Trigonal Sr2AgHgBi2 from first principles

This crystal was modelled from SrAgBi (P63mc) by making a 1 + 1 superlattice of Ag and Hg (0001) planes.

Structure relaxed by PBEsol in our DFT code. Relaxed separately: the hybrid HSE06 (our DFT code), the machine-learned potential PET-MAD-S 1.6 and r2SCAN (our DFT code).

Computing times, on virtual CPUs of a shared Intel Xeon server
Method | k-points | One run
PBEsol (our DFT code) | 9×9×5 | 85 s on 1 CPU
r2SCAN (our DFT code) | 9×9×5 | 92 s on 1 CPU
TASK (VASP) | 9×9×5 | not given
HSE06 (our DFT code) | 9×9×5 | 89 s on 8 CPUs
PET-MAD-S 1.6 | n/a | under 1 s on 1 CPU
One run is the wall time to compute the 6-atom cell from scratch, at fixed geometry with those k-points, plus any analysis of its bands, orbitals and charges, which differs between methods.

PBEsol: This metal's shear constants change too much with the k-mesh or smearing to give. HSE06 tends to make a metal's bands too wide and its moments too large, so a GGA is often nearer to measurement. The density of states is a broadened average over interpolated bands, and can be 20% or more from the value at the Fermi level itself.

The crystal is trigonal (P3m1). Its primitive cell in fractional coordinates:
a, b, c = 5.009, 5.009, 8.206 Å; α, β, γ = 90°, 90°, 120°
Sr 0 0 0.0029
Sr 0 0 0.5088
Hg 0.3333 0.6667 0.1865
Ag 0.6667 0.3333 0.7236
Bi 0.3333 0.6667 0.7668
Bi 0.6667 0.3333 0.2864

At 0 K, PET-MAD-S 1.6 finds no imaginary vibration in a supercell of 48 atoms.

Method | Formation energy (eV/atom) | Volume per atom (Å³) | Bulk modulus (GPa) | Density of states within 0.4 eV of E_F (states/eV per atom)
PBEsol | −0.585 | 29.72 | n/a | 0.41
HSE06 | −0.633 | 31.61 | n/a | 0.33
PET-MAD-S 1.6 | −0.683 | 31.22 | 35 | n/a
r2SCAN | −0.654 | 31.66 | 36 | 0.39

It has no band gap in PBEsol. It has none in HSE06 either.